Computed properties of Zn2Cd3Hg3Se2Te6 (P1)

Zn2Cd3Hg3Se2Te6 was derived from MgCd3SeTe3 (Cm; itself made from CdTe by substitution) by replacing 50% of the Cd by Hg in an ordered pattern, then replacing Mg by Zn.

We optimised the atoms and lattice with plane-wave HSE06 in VASP. For comparison we relaxed it with r2SCAN (VASP) and the machine-learned potential MACE-MPA-0.

Computing times, on virtual CPUs of a shared Intel Xeon server
Method | k-points | One run
HSE06 (VASP) | 2×2×2 | 7.4 min on 16 CPUs
r2SCAN (VASP) | 4×4×4 | 7.3 min on 16 CPUs
MACE-MPA-0 | n/a | under 1 s on 1 CPU
One run is the wall time to compute the 16-atom cell from scratch, at fixed geometry with those k-points, plus any analysis of its bands, orbitals and charges, which differs between methods. Semilocal runs correct the energies, forces and stresses of HSE06 (VASP) for a coarse k-mesh, and a single run's time leaves them out.

Spin-orbit coupling is left out of the properties listed below, though the crystal holds Hg and Te. The HSE06 k-mesh is coarse, which can put its gap about 0.1 eV off.

The crystal is triclinic (P1). Its primitive cell in fractional coordinates:
a, b, c = 8.634, 8.639, 8.979 Å; α, β, γ = 74.85°, 105.1°, 62.69°
Zn 0.3317 0.6654 0.1666
Zn 0.8332 0.1668 0.6671
Se 0.024 0.3549 0.1672
Se 0.5217 0.853 0.6646
Cd 0.8408 0.177 0.1675
Cd 0.9067 0.5861 0.8394
Cd 0.42 0.0736 0.8249
Hg 0.3358 0.6712 0.6681
Hg 0.4158 0.0849 0.3355
Hg 0.9184 0.5778 0.331
Te 0.603 0.281 0.3394
Te 0.0999 0.7804 0.8394
Te 0.5112 0.847 0.1653
Te 0.0138 0.3467 0.6693
Te 0.1106 0.769 0.3261
Te 0.6134 0.2652 0.8288

Method | Band gap (eV) | Formation energy (eV/atom) | Volume per atom (Å³) | Bulk modulus (GPa)
HSE06 | 0.84 | −0.491 | 32.18 | n/a
r2SCAN | 0.43 | −0.443 | 32.08 | n/a
MACE-MPA-0 | n/a | −0.396 | 33.42 | 37

In HSE06 the gap is direct; the valence edge is mainly Te p. PBEsol in the program VASP disagrees on the band gap, giving 0.02 eV. Local-orbital BLYP in the program SIESTA disagrees on the band gap, giving 0.15 eV.

At 0 K, MACE-MPA-0 finds no imaginary vibration in a supercell of 64 atoms.